Relaxed structures: Bi2Sb2S3Te3

In Bi2Sb2S3Te3, a fraction x of the Bi atoms was replaced by Sc. Every composition used one cell of 10 atoms with 2 of these sites, and the atoms and the lattice relaxed.

Bi2Sb2S3Te3 (Pm), relaxed in HSE06+D3 (VASP):
{"group": "Pm", "cell": {"a": 7.172, "b": 4.126, "c": 10.483, "beta": 104.05}, "sites": [["Bi", "1b", 0.0967, 0.5, 0.827], ["Bi", "1b", 0.9261, 0.5, 0.1908], ["S", "1a", 0.0175, 0, 0.9999], ["S", "1a", 0.2229, 0, 0.6846], ["S", "1b", 0.2915, 0.5, 0.326], ["Sb", "1a", 0.3892, 0, 0.1899], ["Sb", "1a", 0.5737, 0, 0.7917], ["Te", "1a", 0.7974, 0, 0.3581], ["Te", "1b", 0.5034, 0.5, 0.0059], ["Te", "1b", 0.6816, 0.5, 0.6261]]}

Bi2Sb2S3Te3 (Pm), relaxed in rev-vdW-DF2 (VASP):
{"group": "Pm", "cell": {"a": 7.198, "b": 4.163, "c": 10.305, "beta": 104.17}, "sites": [["Bi", "1b", 0.0905, 0.5, 0.8134], ["Bi", "1b", 0.9269, 0.5, 0.1846], ["S", "1a", 0.0029, 0, 0.9924], ["S", "1a", 0.222, 0, 0.6728], ["S", "1b", 0.2943, 0.5, 0.342], ["Sb", "1a", 0.396, 0, 0.2044], ["Sb", "1a", 0.5804, 0, 0.7975], ["Te", "1a", 0.8059, 0, 0.3656], ["Te", "1b", 0.5006, 0.5, 0.0088], ["Te", "1b", 0.6805, 0.5, 0.6186]]}

ScBiSb2S3Te3 (Pm), relaxed in rev-vdW-DF2 (VASP):
{"group": "Pm", "cell": {"a": 7.072, "b": 4.037, "c": 10.354, "beta": 104.51}, "sites": [["Bi", "1b", 0.9238, 0.5, 0.1757], ["S", "1a", 0.2045, 0, 0.6942], ["S", "1a", 0.9996, 0, 0.966], ["S", "1b", 0.2935, 0.5, 0.3465], ["Sb", "1a", 0.3979, 0, 0.2081], ["Sb", "1a", 0.5799, 0, 0.7953], ["Sc", "1b", 0.0965, 0.5, 0.8191], ["Te", "1a", 0.812, 0, 0.3619], ["Te", "1b", 0.4857, 0.5, 0.0045], ["Te", "1b", 0.7066, 0.5, 0.6287]]}

Sc2Sb2S3Te3 (Pm), relaxed in rev-vdW-DF2 (VASP):
{"group": "Pm", "cell": {"a": 6.961, "b": 3.955, "c": 10.24, "beta": 104.67}, "sites": [["S", "1a", 0.1968, 0, 0.7002], ["S", "1a", 0.9947, 0, 0.9926], ["S", "1b", 0.2578, 0.5, 0.3321], ["Sb", "1a", 0.405, 0, 0.2145], ["Sb", "1a", 0.5811, 0, 0.7928], ["Sc", "1b", 0.1002, 0.5, 0.8291], ["Sc", "1b", 0.9223, 0.5, 0.1602], ["Te", "1a", 0.8277, 0, 0.3433], ["Te", "1b", 0.5019, 0.5, 0.01], ["Te", "1b", 0.7125, 0.5, 0.6252]]}

Sc2Sb2S3Te3 (Pm), relaxed in r2SCAN+D3(BJ) (VASP):
{"group": "Pm", "cell": {"a": 6.936, "b": 3.948, "c": 10.328, "beta": 104.62}, "sites": [["S", "1a", 0.1985, 0, 0.703], ["S", "1a", 0.9953, 0, 0.9932], ["S", "1b", 0.2633, 0.5, 0.3262], ["Sb", "1a", 0.4073, 0, 0.2112], ["Sb", "1a", 0.5776, 0, 0.7947], ["Sc", "1b", 0.0995, 0.5, 0.8312], ["Sc", "1b", 0.9224, 0.5, 0.1603], ["Te", "1a", 0.8253, 0, 0.3402], ["Te", "1b", 0.5021, 0.5, 0.0091], ["Te", "1b", 0.7088, 0.5, 0.6309]]}
